Relaxed structures: GeS2

In GeS2, one Ge atom in 8 was replaced by V, Cr or Se. All runs used one cell of 24 atoms, in which the atoms and the lattice relaxed.

GeS2 (P42/nmc), relaxed in vdW-DF-cx (SIESTA):
{"group": "P4_2/nmc", "origin": 2, "cell": {"a": 3.513, "c": 10.585}, "sites": [["Ge", "2a", 0.25, 0.75, 0.25], ["S", "4d", 0.25, 0.25, 0.1126]]}

V substituting for Ge in GeS2 (P42/nmc), 1 in 8, spin-polarized, relaxed in r2SCAN+D3(BJ) (our DFT code):
{"group": "I-4m2", "cell": {"a": 6.987, "c": 21.851}, "sites": [["Ge", "2b", 0, 0, 0.5], ["Ge", "4f", 0, 0.5, 0.5023], ["Ge", "8h", 0.2498, 0.2502, 0.25], ["S", "8i", 0, 0.2468, 0.5654], ["S", "8i", 0, 0.2498, 0.814], ["S", "8i", 0, 0.25, 0.0609], ["S", "8i", 0, 0.2503, 0.3141], ["V", "2a", 0, 0, 0]]}

V substituting for Ge in GeS2 (P42/nmc), 1 in 8, spin-polarized, relaxed in rVV10 (our DFT code):
{"group": "I-4m2", "cell": {"a": 7.114, "c": 21.61}, "sites": [["Ge", "2b", 0, 0, 0.5], ["Ge", "4f", 0, 0.5, 0.5028], ["Ge", "8h", 0.2498, 0.2502, 0.25], ["S", "8i", 0, 0.2462, 0.5678], ["S", "8i", 0, 0.2472, 0.0621], ["S", "8i", 0, 0.2496, 0.8162], ["S", "8i", 0, 0.2505, 0.3163], ["V", "2a", 0, 0, 0]]}

V substituting for Ge in GeS2 (P42/nmc), 1 in 8, spin-polarized, relaxed in vdW-DF-cx (SIESTA):
{"group": "I-4m2", "cell": {"a": 7.047, "c": 21.097}, "sites": [["Ge", "2b", 0, 0, 0.5], ["Ge", "4f", 0, 0.5, 0.5031], ["Ge", "8h", 0.2498, 0.2502, 0.25], ["S", "8i", 0, 0.2456, 0.064], ["S", "8i", 0, 0.2459, 0.5706], ["S", "8i", 0, 0.2495, 0.8187], ["S", "8i", 0, 0.2507, 0.3188], ["V", "2a", 0, 0, 0]]}

Cr substituting for Ge in GeS2 (P42/nmc), 1 in 8, spin-polarized, relaxed in r2SCAN+D3(BJ) (our DFT code):
{"group": "I-4m2", "cell": {"a": 6.972, "c": 21.79}, "sites": [["Cr", "2a", 0, 0, 0], ["Ge", "2b", 0, 0, 0.5], ["Ge", "4f", 0, 0.5, 0.5022], ["Ge", "8h", 0.2498, 0.2502, 0.25], ["S", "8i", 0, 0.2471, 0.5655], ["S", "8i", 0, 0.2482, 0.061], ["S", "8i", 0, 0.2496, 0.8143], ["S", "8i", 0, 0.2504, 0.3144]]}

Cr substituting for Ge in GeS2 (P42/nmc), 1 in 8, spin-polarized, relaxed in rVV10 (our DFT code) (doubtful):
{"group": "I-4m2", "cell": {"a": 7.091, "c": 21.625}, "sites": [["Cr", "2a", 0, 0, 0], ["Ge", "2b", 0, 0, 0.5], ["Ge", "4f", 0, 0.5, 0.5024], ["Ge", "8h", 0.2497, 0.2503, 0.25], ["S", "8i", 0, 0.2392, 0.0613], ["S", "8i", 0, 0.2458, 0.568], ["S", "8i", 0, 0.2494, 0.8162], ["S", "8i", 0, 0.2506, 0.3164]]}

Se substituting for Ge in GeS2 (P42/nmc), 1 in 8, relaxed in r2SCAN+D3(BJ) (our DFT code):
24
Lattice="-0.4346 6.8954 -0.1305 -6.8954 0.4346 -0.1305 3.8571 -3.8571 11.5943" pbc="T T T"
Ge -2.075 5.287 -0.129
S -3.831 5.408 1.245
S -3.585 1.964 1.314
S -0.379 5.187 1.316
S -0.132 1.745 1.377
S -2.002 0.393 4.002
S -5.405 0.12 4.249
S -5.107 3.601 4.188
S -1.541 3.744 4.329
Ge -3.552 0.333 5.528
Ge -3.403 3.745 5.599
Se -0.326 -0.509 5.729
Ge 0.081 3.16 5.8
S -2.968 -1.29 6.999
S -3.546 2.041 7.009
S -0.132 1.308 7.079
S 0.576 -2.185 7.457
S -1.526 -0.127 10.012
S 1.713 3.127 10.014
S -1.739 3.317 9.953
S 1.928 -0.315 10.082
Ge -1.67 1.62 11.396
Ge 2.021 -2.019 11.526
Ge -1.426 -1.823 11.457

Se substituting for Ge in GeS2 (P42/nmc), 1 in 8, relaxed in rVV10 (our DFT code):
24
Lattice="-0.4159 7.0306 -0.1321 -7.0306 0.4159 -0.1321 3.924 -3.924 11.4183" pbc="T T T"
Ge -2.1 5.388 -0.129
S -3.644 1.993 1.342
S -0.372 5.284 1.345
S -3.892 5.505 1.272
S -0.122 1.776 1.405
S -2.027 0.399 3.88
S -5.502 0.104 4.112
S -5.203 3.645 4.072
S -1.561 3.808 4.221
Ge -3.62 0.318 5.423
Ge -3.463 3.792 5.508
Se -0.318 -0.509 5.641
Ge 0.094 3.219 5.726
S -3.031 -1.336 6.928
S -3.61 2.052 6.945
S -0.12 1.338 7.037
S 0.591 -2.219 7.401
S -1.751 3.363 9.745
S -1.555 -0.147 9.804
S 1.768 3.195 9.807
S 1.968 -0.314 9.876
Ge -1.697 1.634 11.218
Ge 2.062 -2.053 11.35
Ge -1.451 -1.876 11.278

Se substituting for Ge in GeS2 (P42/nmc), 1 in 8, relaxed in vdW-DF-cx (SIESTA):
24
Lattice="-0.5053 6.9417 -0.1571 -6.9417 0.5053 -0.1571 3.9669 -3.9669 11.2443" pbc="T T T"
Ge -5.279 2.084 -0.15
S -0.461 5.242 1.337
S -3.925 5.511 1.258
S -0.101 1.783 1.428
S -3.566 2.044 1.357
S -1.958 0.422 3.79
S -5.188 3.613 3.916
S -5.431 0.112 3.955
S -1.579 3.778 4.092
Ge -3.603 0.317 5.303
Ge -3.48 3.733 5.384
Se -0.375 -0.61 5.541
Ge 0.046 3.105 5.622
S -2.93 -1.308 6.833
S -3.6 2.025 6.852
S -0.159 1.277 6.97
S 0.656 -2.192 7.292
S -1.702 3.288 9.51
S -1.465 -0.19 9.588
S 1.772 3.141 9.568
S 2.017 -0.335 9.654
Ge -1.663 1.583 11.006
Ge 1.813 1.429 11.075
Ge 2.158 -2.043 11.163
